Relaxed structures: Nb3S2O2

The amount of P in Nb3S2O2 was varied, by putting it in place of one S atom (site 3 of 4) in cells of 28 and 14 atoms. In each cell the atoms and the lattice relaxed.

P substituting for S (site 3 of 4) in Nb3S2O2 (Pm), 12.5% P, relaxed in PBE (Quantum ESPRESSO):
28
Lattice="0 -6.3931 0 4.8437 3.1966 7.5445 -5.0062 3.1966 7.6403" pbc="T T T"
S -1.021 -3.197 2.214
S -1.107 0 2.282
Nb 1.126 -3.197 3.759
Nb 1.07 0 3.757
Nb -1.71 -3.197 4.629
O -2.99 -1.598 4.691
Nb -1.659 0 4.739
O -2.99 1.598 4.691
O -0.002 -1.758 5.136
O -0.002 1.758 5.136
O 2.448 -3.197 5.437
O 2.464 0 5.396
Nb 0.59 0 6.684
Nb 0.567 -3.197 6.791
S -1.859 -3.197 7.145
P -1.858 0 7.157
O 1.281 -1.585 7.964
O 1.281 1.585 7.964
Nb -0.81 -1.608 8.66
Nb -0.81 1.608 8.66
S -3.074 -1.609 9.788
S -3.074 1.609 9.788
Nb 1.966 -1.492 10.153
Nb 1.966 1.492 10.153
S -0.137 0 10.531
S -0.126 3.197 10.547
Nb -1.747 1.576 11.824
Nb -1.747 4.818 11.824

P substituting for S (site 3 of 4) in Nb3S2O2 (Pm), 25% P, relaxed in PBE (Quantum ESPRESSO):
14
Lattice="0 -3.1566 0 -4.8359 0 -7.6071 5.037 0 -7.7292" pbc="T T T"
S -0.86 0 -13.049
Nb 1.29 0 -11.547
O -2.836 -1.578 -10.598
Nb -1.506 0 -10.607
O 0.19 -1.578 -10.171
O 2.645 0 -9.884
Nb 0.772 0 -8.54
P -1.658 0 -8.145
O 1.447 -1.578 -7.273
Nb -0.636 -1.578 -6.554
S -2.895 -1.578 -5.439
Nb 2.15 -1.578 -5.078
S 0.041 0 -4.68
Nb -1.57 -1.578 -3.396
